Relaxed structures: CoSi2

In CoSi2, a fraction x of the Co atoms was replaced by Rh. Every composition used one cell of 12 atoms with 4 of these sites, and the atoms and the lattice relaxed.

CoSi2 (I4/mcm), relaxed in vdW-DF3-opt1 (Quantum ESPRESSO):
{"group": "I4/mcm", "cell": {"a": 5.453, "c": 4.834}, "sites": [["Co", "4a", 0, 0, 0.25], ["Si", "8h", 0.158, 0.342, 0.5]]}

CoSi2 (I4/mcm), relaxed in AM05 (SIESTA):
{"group": "I4/mcm", "cell": {"a": 5.427, "c": 4.792}, "sites": [["Co", "4a", 0, 0, 0.25], ["Si", "8h", 0.1583, 0.3417, 0.5]]}

Co3RhSi8 (P422), relaxed in r2SCAN (our DFT code):
{"group": "P422", "cell": {"a": 5.48, "c": 4.965}, "sites": [["Co", "1b", 0, 0, 0.5], ["Co", "1c", 0.5, 0.5, 0], ["Co", "1d", 0.5, 0.5, 0.5], ["Rh", "1a", 0, 0, 0], ["Si", "8p", 0.1604, 0.3486, 0.2677]]}

Co3RhSi8 (P422), relaxed in PBEsol (our DFT code):
{"group": "P422", "cell": {"a": 5.479, "c": 4.945}, "sites": [["Co", "1b", 0, 0, 0.5], ["Co", "1c", 0.5, 0.5, 0], ["Co", "1d", 0.5, 0.5, 0.5], ["Rh", "1a", 0, 0, 0], ["Si", "8p", 0.1605, 0.3488, 0.263]]}

Co3RhSi8 (P422), relaxed in vdW-DF3-opt1 (Quantum ESPRESSO):
{"group": "P422", "cell": {"a": 5.501, "c": 4.98}, "sites": [["Co", "1b", 0, 0, 0.5], ["Co", "1c", 0.5, 0.5, 0], ["Co", "1d", 0.5, 0.5, 0.5], ["Rh", "1a", 0, 0, 0], ["Si", "8p", 0.1602, 0.3493, 0.2633]]}

Co3RhSi8 (P422), relaxed in HSE06 (our DFT code):
{"group": "P422", "cell": {"a": 5.466, "c": 4.921}, "sites": [["Co", "1b", 0, 0, 0.5], ["Co", "1c", 0.5, 0.5, 0], ["Co", "1d", 0.5, 0.5, 0.5], ["Rh", "1a", 0, 0, 0], ["Si", "8p", 0.1615, 0.3479, 0.2643]]}

CoRhSi4 (I422), relaxed in r2SCAN (our DFT code):
{"group": "I422", "cell": {"a": 5.557, "c": 5.065}, "sites": [["Co", "2b", 0, 0, 0.5], ["Rh", "2a", 0, 0, 0], ["Si", "8j", 0.1525, 0.3475, 0.25]]}

CoRhSi4 (I422), relaxed in PBEsol (our DFT code):
{"group": "I422", "cell": {"a": 5.548, "c": 5.045}, "sites": [["Co", "2b", 0, 0, 0.5], ["Rh", "2a", 0, 0, 0], ["Si", "8j", 0.1528, 0.3472, 0.25]]}

CoRhSi4 (I422), relaxed in vdW-DF3-opt1 (Quantum ESPRESSO):
{"group": "I422", "cell": {"a": 5.572, "c": 5.085}, "sites": [["Co", "2b", 0, 0, 0.5], ["Rh", "2a", 0, 0, 0], ["Si", "8j", 0.1523, 0.3477, 0.25]]}

CoRhSi4 (I422), relaxed in LDA (VASP):
{"group": "I422", "cell": {"a": 5.525, "c": 5.025}, "sites": [["Co", "2b", 0, 0, 0.5], ["Rh", "2a", 0, 0, 0], ["Si", "8j", 0.153, 0.347, 0.25]]}

CoRhSi4 (I422), relaxed in HSE06 (our DFT code):
{"group": "I422", "cell": {"a": 5.538, "c": 5.028}, "sites": [["Co", "2b", 0, 0, 0.5], ["Rh", "2a", 0, 0, 0], ["Si", "8j", 0.1533, 0.3467, 0.25]]}

CoRhSi4 (I422), relaxed in AM05 (SIESTA):
{"group": "I422", "cell": {"a": 5.552, "c": 5.029}, "sites": [["Co", "2b", 0, 0, 0.5], ["Rh", "2a", 0, 0, 0], ["Si", "8j", 0.1526, 0.3474, 0.25]]}

CoRh3Si8 (P422), relaxed in PBEsol (our DFT code):
{"group": "P422", "cell": {"a": 5.561, "c": 5.199}, "sites": [["Co", "1c", 0.5, 0.5, 0], ["Rh", "1a", 0, 0, 0], ["Rh", "1b", 0, 0, 0.5], ["Rh", "1d", 0.5, 0.5, 0.5], ["Si", "8p", 0.1565, 0.3535, 0.234]]}

CoRh3Si8 (P422), relaxed in vdW-DF3-opt1 (Quantum ESPRESSO):
{"group": "P422", "cell": {"a": 5.587, "c": 5.241}, "sites": [["Co", "1c", 0.5, 0.5, 0], ["Rh", "1a", 0, 0, 0], ["Rh", "1b", 0, 0, 0.5], ["Rh", "1d", 0.5, 0.5, 0.5], ["Si", "8p", 0.156, 0.354, 0.2342]]}

CoRh3Si8 (P422), relaxed in HSE06 (our DFT code):
{"group": "P422", "cell": {"a": 5.547, "c": 5.196}, "sites": [["Co", "1c", 0.5, 0.5, 0], ["Rh", "1a", 0, 0, 0], ["Rh", "1b", 0, 0, 0.5], ["Rh", "1d", 0.5, 0.5, 0.5], ["Si", "8p", 0.1569, 0.3538, 0.2314]]}

RhSi2 (I4/mcm), relaxed in r2SCAN (our DFT code):
{"group": "I4/mcm", "cell": {"a": 5.618, "c": 5.337}, "sites": [["Rh", "4a", 0, 0, 0.25], ["Si", "8h", 0.1492, 0.3508, 0.5]]}

RhSi2 (I4/mcm), relaxed in PBEsol (our DFT code):
{"group": "I4/mcm", "cell": {"a": 5.606, "c": 5.3}, "sites": [["Rh", "4a", 0, 0, 0.25], ["Si", "8h", 0.1496, 0.3504, 0.5]]}

RhSi2 (I4/mcm), relaxed in vdW-DF3-opt1 (Quantum ESPRESSO):
{"group": "I4/mcm", "cell": {"a": 5.634, "c": 5.345}, "sites": [["Rh", "4a", 0, 0, 0.25], ["Si", "8h", 0.1492, 0.3508, 0.5]]}

RhSi2 (I4/mcm), relaxed in LDA (VASP):
{"group": "I4/mcm", "cell": {"a": 5.585, "c": 5.284}, "sites": [["Rh", "4a", 0, 0, 0.25], ["Si", "8h", 0.1497, 0.3503, 0.5]]}

RhSi2 (I4/mcm), relaxed in HSE06 (our DFT code):
{"group": "I4/mcm", "cell": {"a": 5.595, "c": 5.297}, "sites": [["Rh", "4a", 0, 0, 0.25], ["Si", "8h", 0.1495, 0.3505, 0.5]]}
